Relaxed structures: Zn2STe

In Zn2STe, every Zn atom was replaced by Mg, Cd or Hg. Each began in the structure of Zn2STe, and the atoms and the lattice relaxed within its symmetry.

Zn2STe (P63mc), relaxed in PBEsol (VASP):
{"group": "P6_3mc", "cell": {"a": 4.043, "c": 13.26}, "sites": [["S", "2b", "1/3", "2/3", 0.4387], ["Te", "2a", 0, 0, 0.1849], ["Zn", "2a", 0, 0, 0.4872], ["Zn", "2b", "1/3", "2/3", 0.2641]]}

Zn2STe (P63mc), relaxed in r2SCAN (GPAW):
{"group": "P6_3mc", "cell": {"a": 4.06, "c": 13.302}, "sites": [["S", "2b", "1/3", "2/3", 0.4383], ["Te", "2a", 0, 0, 0.1854], ["Zn", "2a", 0, 0, 0.4877], ["Zn", "2b", "1/3", "2/3", 0.2636]]}

Zn2STe (P63mc), relaxed in PBEsol+D3(BJ) (SIESTA):
{"group": "P6_3mc", "cell": {"a": 4.016, "c": 13.253}, "sites": [["S", "2b", "1/3", "2/3", 0.4398], ["Te", "2a", 0, 0, 0.1838], ["Zn", "2a", 0, 0, 0.4854], ["Zn", "2b", "1/3", "2/3", 0.266]]}

Mg2STe (P63mc), relaxed in PBEsol (VASP):
{"group": "P6_3mc", "cell": {"a": 4.277, "c": 13.875}, "sites": [["Mg", "2a", 0, 0, 0.483], ["Mg", "2b", "1/3", "2/3", 0.2658], ["S", "2b", "1/3", "2/3", 0.4416], ["Te", "2a", 0, 0, 0.1845]]}

Mg2STe (P63mc), relaxed in PBEsol+D3(BJ) (SIESTA):
{"group": "P6_3mc", "cell": {"a": 4.266, "c": 13.715}, "sites": [["Mg", "2a", 0, 0, 0.4816], ["Mg", "2b", "1/3", "2/3", 0.2658], ["S", "2b", "1/3", "2/3", 0.443], ["Te", "2a", 0, 0, 0.1846]]}

Cd2STe (P63mc), relaxed in PBEsol (VASP):
{"group": "P6_3mc", "cell": {"a": 4.354, "c": 14.277}, "sites": [["Cd", "2a", 0, 0, 0.4873], ["Cd", "2b", "1/3", "2/3", 0.2635], ["S", "2b", "1/3", "2/3", 0.44], ["Te", "2a", 0, 0, 0.1842]]}

Cd2STe (P63mc), relaxed in PBEsol+D3(BJ) (SIESTA):
{"group": "P6_3mc", "cell": {"a": 4.31, "c": 14.136}, "sites": [["Cd", "2a", 0, 0, 0.4861], ["Cd", "2b", "1/3", "2/3", 0.2645], ["S", "2b", "1/3", "2/3", 0.4409], ["Te", "2a", 0, 0, 0.1835]]}

Hg2STe (P63mc), relaxed in PBEsol (VASP):
{"group": "P6_3mc", "cell": {"a": 4.382, "c": 14.408}, "sites": [["Hg", "2a", 0, 0, 0.4889], ["Hg", "2b", "1/3", "2/3", 0.263], ["S", "2b", "1/3", "2/3", 0.439], ["Te", "2a", 0, 0, 0.1841]]}

Hg2STe (P63mc), relaxed in PBEsol+D3(BJ) (SIESTA):
{"group": "P6_3mc", "cell": {"a": 4.331, "c": 14.287}, "sites": [["Hg", "2a", 0, 0, 0.4873], ["Hg", "2b", "1/3", "2/3", 0.2645], ["S", "2b", "1/3", "2/3", 0.44], ["Te", "2a", 0, 0, 0.1832]]}
